Relaxed structures: CuScAsCl

Sheets with different numbers of (0001) layers were taken from layered CuScAsCl, stacked as in the bulk. Indices refer to the conventional cell of the ordered crystal (R3m). Each sheet stands free in vacuum, and its atoms and in-plane lattice relaxed.

CuScAsCl (R3m), relaxed in PBE+D3(BJ) (GPAW):
{"group": "R3m", "cell": {"a": 3.83, "c": 20.784}, "sites": [["As", "3a", 0, 0, 0.65], ["Cl", "3a", 0, 0, 0.1296], ["Cu", "3a", 0, 0, 0.9455], ["Sc", "3a", 0, 0, 0.5249]]}

CuScAsCl (R3m), relaxed in LDA (VASP):
{"group": "R3m", "cell": {"a": 3.759, "c": 20.869}, "sites": [["As", "3a", 0, 0, 0.3509], ["Cl", "3a", 0, 0, 0.8696], ["Cu", "3a", 0, 0, 0.0549], ["Sc", "3a", 0, 0, 0.4746]]}

CuScAsCl (R3m), relaxed in optB88-vdW (CP2K):
{"group": "R3m", "cell": {"a": 3.896, "c": 21.067}, "sites": [["As", "3a", 0, 0, 0.3515], ["Cl", "3a", 0, 0, 0.8686], ["Cu", "3a", 0, 0, 0.0553], ["Sc", "3a", 0, 0, 0.4747]]}

A sheet of CuScAsCl (R3m), 1 layer, relaxed in PBE+D3(BJ) (GPAW):
4
Lattice="3.7951 0 0 -1.8976 3.2867 0 0 0 16.9056" pbc="T T F"
As 1.898 1.096 6.451
Cu 0 0 7.286
Sc 1.898 1.096 9.073
Cl 0 2.191 10.474

A sheet of CuScAsCl (R3m), 1 layer, relaxed in LDA (VASP):
4
Lattice="3.7285 0 0 -1.8642 3.2289 0 0 0 16.9056" pbc="T T F"
As 1.864 1.076 6.481
Cu 0 0 7.29
Sc 1.864 1.076 9.073
Cl 0 2.153 10.44

A sheet of CuScAsCl (R3m), 1 layer, relaxed in optB88-vdW (CP2K):
4
Lattice="3.8491 0 0 -1.9246 3.3335 0 0 0 16.9056" pbc="T T F"
As 1.925 1.111 6.456
Cu 0 0 7.299
Sc 1.925 1.111 9.075
Cl 0 2.222 10.453

A sheet of CuScAsCl (R3m), 2 layers, relaxed in PBE+D3(BJ) (GPAW):
8
Lattice="3.8098 0 0 -1.9049 3.2993 0 0 0 23.861" pbc="T T F"
As 1.905 1.1 6.451
Cu 0 0 7.254
Sc 1.905 1.1 9.068
Cl 0 2.2 10.385
As 0 0 13.451
Cu 0 2.2 14.275
Sc 0 0 16.06
Cl 1.905 1.1 17.446

A sheet of CuScAsCl (R3m), 2 layers, relaxed in LDA (VASP):
8
Lattice="3.7441 0 0 -1.8721 3.2425 0 0 0 23.861" pbc="T T F"
As 1.872 1.081 6.486
Cu 0 0 7.265
Sc 1.872 1.081 9.075
Cl 0 2.162 10.381
As 0 0 13.463
Cu 0 2.162 14.273
Sc 0 0 16.047
Cl 1.872 1.081 17.399

A sheet of CuScAsCl (R3m), 2 layers, relaxed in optB88-vdW (CP2K):
8
Lattice="3.8711 0 0 -1.9355 3.3524 0 0 0 23.861" pbc="T T F"
As 1.936 1.117 6.424
Cu 0 0 7.225
Sc 1.936 1.117 9.035
Cl 0 2.235 10.335
As 0 0 13.493
Cu 0 2.235 14.321
Sc 0 0 16.097
Cl 1.936 1.117 17.46

A sheet of CuScAsCl (R3m), 3 layers, relaxed in PBE+D3(BJ) (GPAW):
12
Lattice="3.8159 0 0 -1.9079 3.3046 0 0 0 30.8164" pbc="T T F"
As 1.908 1.102 6.46
Cu 0 0 7.259
Sc 1.908 1.102 9.074
Cl 0 2.203 10.384
As 0 0 13.443
Cu 0 2.203 14.241
Sc 0 0 16.052
Cl 1.908 1.102 17.355
As 0 2.203 20.409
Cu 1.908 1.102 21.227
Sc 0 2.203 23.014
Cl 0 0 24.397

A sheet of CuScAsCl (R3m), 3 layers, relaxed in LDA (VASP):
12
Lattice="3.7496 0 0 -1.8748 3.2472 0 0 0 30.8164" pbc="T T F"
As 1.875 1.082 6.489
Cu 0 0 7.262
Sc 1.875 1.082 9.075
Cl 0 2.165 10.376
As 0 0 13.461
Cu 0 2.165 14.248
Sc 0 0 16.048
Cl 1.875 1.082 17.344
As 0 2.165 20.425
Cu 1.875 1.082 21.23
Sc 0 2.165 23.006
Cl 0 0 24.354

A sheet of CuScAsCl (R3m), 3 layers, relaxed in optB88-vdW (CP2K):
12
Lattice="3.8841 0 0 -1.942 3.3637 0 0 0 30.8164" pbc="T T F"
As 1.942 1.121 6.467
Cu 0 0 7.266
Sc 1.942 1.121 9.07
Cl 0 2.242 10.347
As 0 0 13.433
Cu 0 2.242 14.223
Sc 0 0 16.032
Cl 1.942 1.121 17.313
As 0 2.242 20.451
Cu 1.942 1.121 21.267
Sc 0 2.242 23.049
Cl 0 0 24.4
